Relaxed structures: MnSbTe

Sheets with different numbers of (0001) layers were taken from layered MnSbTe, stacked as in the bulk. Each sheet stands free in vacuum, and its atoms and in-plane lattice relaxed.

MnSbTe (P3m1), spin-polarized, relaxed in r2SCAN+rVV10 (VASP):
{"group": "P3m1", "cell": {"a": 3.872, "c": 5.804}, "sites": [["Mn", "1a", 0, 0, 0.9996], ["Sb", "1b", "1/3", "2/3", 0.2601], ["Te", "1c", "2/3", "1/3", 0.7467]]}

A sheet of MnSbTe (P3m1), 1 layer, spin-polarized, relaxed in rVV10 (our DFT code):
3
Lattice="3.5491 0 0 -1.7745 3.0736 0 0 0 16.0293" pbc="T T F"
Sb 1.775 1.025 6.209
Mn 0 0 8.068
Te 0 2.049 9.784

A sheet of MnSbTe (P3m1), 1 layer, spin-polarized, relaxed in r2SCAN+rVV10 (VASP):
3
Lattice="3.5661 0 0 -1.7831 3.0883 0 0 0 16.0293" pbc="T T F"
Sb 1.783 1.029 6.231
Mn 0 0 8.064
Te 0 2.059 9.766

A sheet of MnSbTe (P3m1), 2 layers, spin-polarized, relaxed in rVV10 (our DFT code):
6
Lattice="3.7627 0 0 -1.8814 3.2586 0 0 0 21.94" pbc="T T F"
Sb 1.881 1.086 6.278
Mn 0 0 7.936
Te 0 2.172 9.513
Sb 1.881 1.086 12.433
Mn 0 0 14.067
Te 0 2.172 15.628

A sheet of MnSbTe (P3m1), 2 layers, spin-polarized, relaxed in r2SCAN+rVV10 (VASP):
6
Lattice="3.7627 0 0 -1.8814 3.2586 0 0 0 21.94" pbc="T T F"
Sb 1.881 1.086 6.36
Mn 0 0 7.998
Te 0 2.172 9.553
Sb 1.881 1.086 12.393
Mn 0 0 14.007
Te 0 2.172 15.544

A sheet of MnSbTe (P3m1), 3 layers, spin-polarized, relaxed in rVV10 (our DFT code):
9
Lattice="3.8233 0 0 -1.9117 3.3111 0 0 0 27.8506" pbc="T T F"
Sb 1.912 1.104 6.371
Mn 0 0 7.97
Te 0 2.207 9.497
Sb 1.912 1.104 12.384
Mn 0 0 13.947
Te 0 2.207 15.47
Sb 1.912 1.104 18.361
Mn 0 0 19.932
Te 0 2.207 21.447

A sheet of MnSbTe (P3m1), 3 layers, spin-polarized, relaxed in r2SCAN+rVV10 (VASP):
9
Lattice="3.8474 0 0 -1.9237 3.332 0 0 0 27.8506" pbc="T T F"
Sb 1.924 1.111 6.538
Mn 0 0 8.086
Te 0 2.221 9.57
Sb 1.924 1.111 12.409
Mn 0 0 13.952
Te 0 2.221 15.438
Sb 1.924 1.111 18.286
Mn 0 0 19.818
Te 0 2.221 21.283
